Crystal record: Ba2PtCoSb2 (P-6m2)

This crystal was derived from Ba2PdNiSb2 (P-6m2) by replacing Pd by Pt, then replacing Ni by Co.

We optimised the atoms and lattice with plane-wave PBEsol in our DFT code, keeping the symmetry. For comparison we relaxed it with the hybrid HSE06 (our DFT code) and the machine-learned potential MACE-MPA-0.

Computing times, on virtual CPUs of a shared AMD EPYC server
Method | k-points | One run
PBEsol (our DFT code) | 10×10×4 | 97 s on 1 CPU
r2SCAN (our DFT code) | 10×10×4 | 98 s on 1 CPU
HSEsol (our DFT code) | 8×8×3 | 72 s on 8 CPUs
HSE06 (our DFT code) | 8×8×3 | 68 s on 8 CPUs
MACE-MPA-0 | n/a | under 1 s on 1 CPU
PBEsol+DMFT (w2dynamics) | 10×10×4 | not given
One run is the wall time to compute the 6-atom cell from scratch, at fixed geometry with those k-points, plus any analysis of its bands, orbitals and charges, which differs between methods. DMFT's k-points and times are for primitive cells, which can have fewer atoms, and one run covers its bands and all the iterations of its loop.

HSE06 tends to make a metal's bands too wide and its moments too large, so a GGA is often nearer to measurement. Bulk Ba2PtCoSb2 was computed with parallel spins. At its relaxed geometry under PBEsol, the lower of two antiparallel starts ends within 15 meV per magnetic atom, so the true order is left open.

The crystal is hexagonal (P-6m2). Its primitive cell in JSON:
{"lattice_angstrom": [[-2.237, 3.8746, 0.0], [-2.237, -3.8746, 0.0], [0.0, 0.0, 9.7413]], "species": ["Co", "Pt", "Sb", "Sb", "Ba", "Ba"], "fractional": [[0.3333, 0.6667, 0.0], [0.6667, 0.3333, 0.5], [0.3333, 0.6667, 0.5], [0.6667, 0.3333, 0.0], [0.0, 0.0, 0.25], [0.0, 0.0, 0.75]]}

Property | PBEsol | HSE06 | MACE-MPA-0
Formation energy (eV/atom) | −0.626 | n/a | −0.636
Spin moment per atom (μB) | 0.26 | 0.37 | n/a
Volume per atom (Å³) | 28.14 | n/a | 29.77
Bulk modulus (GPa) | 59 | n/a | 48

It has no band gap in PBEsol. It has none in HSEsol or HSE06 either. OFR2 in the program VASP has no result, as it failed a test of convergence. Dynamical mean-field theory (PBEsol+DMFT in w2dynamics; U = 7.3 eV and J = 0.88 eV on Co d; a static U of 2 eV on Sb p) describes the paramagnet at 600 K. Such results depend on U and J, and some true Mott insulators stay metals. The paramagnet is a bad metal, in which d electrons of Co scatter too strongly to form quasiparticles, so it has no mass enhancement. It has unscreened d moments of up to 1.8 μB.

At 0 K, PBEsol finds no imaginary vibration at the zone centre, though r2SCAN in our DFT code finds it unstable, with imaginary vibration at the zone centre (down to 285i cm⁻¹).